Relaxed structures: Sn2ZnO3

Films of Sn2ZnO3 with (100) faces were cut to different thicknesses. Each has the bulk's composition, and bare surfaces. Indices refer to the conventional cell of the ordered crystal (C2/m). The in-plane lattice was held at the bulk's, and all atoms relaxed.

Sn2ZnO3 (C2/m), relaxed in PBEsol (Quantum ESPRESSO):
{"group": "C2/m", "cell": {"a": 9.403, "b": 5.38, "c": 8.142, "beta": 111.36}, "sites": [["O", "4g", 0, 0.2444, 0], ["O", "8j", 0.1279, 0.2455, 0.3493], ["Sn", "4i", 0.0495, 0, 0.8174], ["Sn", "4i", 0.1729, 0.5, 0.5774], ["Zn", "4i", 0.145, 0.5, 0.1656]]}

The (100) surface of Sn2ZnO3 (C2/m), 4.4 Å film, relaxed in r2SCAN (VASP):
12
Lattice="5.385 0 0 0 8.2134 0 0 0 16.0807" pbc="T T F"
Sn 0 2.705 6.468
O 1.326 4.199 6.596
O 4.059 4.199 6.596
Zn 0 5.639 6.943
Sn 2.692 0.09 7.897
O 1.396 6.506 8.04
O 3.989 6.506 8.04
Sn 2.692 4.71 8.184
Zn 0 7.374 9.138
O 1.326 0.601 9.485
O 4.059 0.601 9.485
Sn 0 2.094 9.613

The (100) surface of Sn2ZnO3 (C2/m), 4.4 Å film, relaxed in PBEsol (Quantum ESPRESSO):
12
Lattice="5.3805 0 0 0 8.1413 0 0 0 16.0807" pbc="T T F"
Sn 0 2.654 6.514
O 1.328 4.156 6.564
O 4.052 4.156 6.564
Zn 0 5.586 6.936
Sn 2.69 0.11 7.916
O 1.392 6.449 8.04
O 3.988 6.449 8.04
Sn 2.69 4.647 8.165
Zn 0 7.312 9.144
O 1.328 0.601 9.517
O 4.052 0.601 9.517
Sn 0 2.103 9.567

The (100) surface of Sn2ZnO3 (C2/m), 8.9 Å film, relaxed in r2SCAN (VASP):
24
Lattice="5.385 0 0 0 8.2134 0 0 0 20.5164" pbc="T T F"
Sn 0 2.726 6.427
O 1.342 4.247 6.726
O 4.043 4.247 6.726
Zn 0 5.641 7.117
Sn 2.692 8.121 7.789
Sn 2.692 4.735 8.235
O 1.382 6.452 8.251
O 4.003 6.452 8.251
O 1.376 0.548 9.445
O 4.009 0.548 9.445
Sn 0 2.184 9.427
Zn 0 7.205 9.623
Zn 2.692 4.101 10.893
Sn 2.692 0.909 11.09
O 1.317 2.544 11.072
O 4.068 2.544 11.072
O 1.311 4.853 12.266
O 4.074 4.853 12.266
Sn 0 6.571 12.282
Sn 0 3.185 12.727
Zn 2.692 5.665 13.4
O 1.35 7.059 13.79
O 4.035 7.059 13.79
Sn 2.692 0.366 14.09

The (100) surface of Sn2ZnO3 (C2/m), 8.9 Å film, relaxed in PBEsol (Quantum ESPRESSO):
24
Lattice="5.3805 0 0 0 8.1413 0 0 0 20.5164" pbc="T T F"
Sn 0 2.628 6.464
O 1.347 4.161 6.696
O 4.033 4.161 6.696
Zn 0 5.538 7.112
Sn 2.69 8.04 7.767
Sn 2.69 4.638 8.23
O 1.377 6.365 8.241
O 4.004 6.365 8.241
O 1.371 0.544 9.421
O 4.01 0.544 9.421
Sn 0 2.195 9.445
Zn 0 7.135 9.589
Zn 2.69 4.071 10.928
Sn 2.69 0.87 11.072
O 1.319 2.521 11.096
O 4.061 2.521 11.096
O 1.314 4.842 12.275
O 4.067 4.842 12.275
Sn 0 6.568 12.286
Sn 0 3.166 12.75
Zn 2.69 5.668 13.405
O 1.343 7.046 13.821
O 4.038 7.046 13.821
Sn 2.69 0.437 14.053

The (100) surface of Sn2ZnO3 (C2/m), 13.3 Å film, relaxed in r2SCAN (VASP):
36
Lattice="5.385 0 0 0 8.2134 0 0 0 24.9522" pbc="T T F"
Sn 0 2.723 6.536
O 1.351 4.234 6.795
O 4.034 4.234 6.795
Zn 0 5.63 7.138
Sn 2.692 8.151 7.667
O 1.392 6.486 8.233
O 3.993 6.486 8.233
Sn 2.692 4.762 8.322
O 1.352 0.673 9.278
O 4.033 0.673 9.278
Sn 0 2.295 9.525
Zn 0 7.309 9.5
Sn 2.692 0.69 10.969
Zn 2.692 3.997 11.115
O 1.307 2.439 11.241
O 4.077 2.439 11.241
Sn 0 6.452 12.137
O 1.328 4.799 12.476
O 4.057 4.799 12.476
Sn 0 3.147 12.816
O 1.307 7.16 13.712
O 4.077 7.16 13.712
Zn 2.692 5.602 13.837
Sn 2.692 0.695 13.983
Sn 0 7.304 15.427
Zn 0 2.29 15.453
O 1.352 0.713 15.674
O 4.033 0.713 15.674
Sn 2.692 4.837 16.63
O 1.392 3.112 16.72
O 3.993 3.112 16.72
Sn 2.692 1.448 17.285
Zn 0 3.969 17.814
O 1.351 5.365 18.157
O 4.034 5.365 18.157
Sn 0 6.876 18.416

The (100) surface of Sn2ZnO3 (C2/m), 13.3 Å film, relaxed in PBEsol (Quantum ESPRESSO):
36
Lattice="5.3805 0 0 0 8.1413 0 0 0 24.9522" pbc="T T F"
Sn 0 2.595 6.589
O 1.355 4.117 6.793
O 4.026 4.117 6.793
Zn 0 5.504 7.147
Sn 2.69 8.058 7.664
O 1.388 6.384 8.225
O 3.993 6.384 8.225
Sn 2.69 4.654 8.332
O 1.35 0.643 9.281
O 4.03 0.643 9.281
Zn 0 7.219 9.482
Sn 0 2.276 9.561
Sn 2.69 0.631 10.976
Zn 2.69 3.931 11.136
O 1.309 2.387 11.273
O 4.072 2.387 11.273
Sn 0 6.405 12.107
O 1.332 4.757 12.476
O 4.049 4.757 12.476
Sn 0 3.109 12.845
O 1.309 7.127 13.679
O 4.072 7.127 13.679
Zn 2.69 5.583 13.816
Sn 2.69 0.743 13.976
Sn 0 7.238 15.391
Zn 0 2.295 15.47
O 1.35 0.73 15.671
O 4.03 0.73 15.671
Sn 2.69 4.86 16.62
O 1.388 3.13 16.728
O 3.993 3.13 16.728
Sn 2.69 1.456 17.288
Zn 0 4.01 17.805
O 1.355 5.398 18.159
O 4.026 5.398 18.159
Sn 0 6.919 18.363
